NaKNbSe2 (P3m1)

This crystal was derived from NaLiVO2 (P3m1; itself made from Li2VO2 by substitution) by replacing V by Nb, then replacing O by Se, then replacing Li by K.

Method
Quantum ESPRESSO relaxed the cell in PBE, with GBRV 1.5 ultrasoft PBE pseudopotentials, cutoffs of 45 Ry for the orbitals and 360 Ry for the density, and Gaussian smearing of 0.1 eV. A copy was also relaxed with the machine-learned potential PET-OMat-S.

Computing times, on virtual CPUs of a shared server
Method | k-points | One run
PBE (Quantum ESPRESSO) | 12×12×4 | 3.3 min on 2 CPUs
PET-OMat-S | n/a | under 1 s on 1 CPU
One run is the wall time to compute the 5-atom cell from scratch, at fixed geometry with those k-points, plus any analysis of its bands, orbitals and charges, which differs between methods.

A machine-learned potential finds that this structure, once disturbed, distorts and gains at least 69 meV per atom. The density of states is a broadened average over interpolated bands, and can be 20% or more from the value at the Fermi level itself.

Properties
Property | PBE | PET-OMat-S
Formation energy (eV/atom) | −0.649 | −0.647
Volume per atom (Å³) | 26.93 | 27.38
Bulk modulus (GPa) | n/a | 24
Density of states at E_F (states/eV per atom) | 0.52 | n/a

It has no band gap in PBE, and the states at the Fermi level are mainly Nb d.

Stability
At 0 K, PET-OMat-S finds it unstable, with imaginary vibration in a supercell of 80 atoms (down to 175i cm⁻¹).

Structure
data_NaKNbSe2
_symmetry_space_group_name_H-M 'P3m1'
_symmetry_Int_Tables_number 156
_cell_length_a 3.73
_cell_length_b 3.73
_cell_length_c 11.177
_cell_angle_alpha 90
_cell_angle_beta 90
_cell_angle_gamma 120
loop_
_atom_site_label
_atom_site_fract_x
_atom_site_fract_y
_atom_site_fract_z
K1 0.6667 0.3333 0.8446
Se1 0.3333 0.6667 0.6361
Se2 0.6667 0.3333 0.3534
Na1 0.3333 0.6667 0.1703
Nb1 0 0 0.4956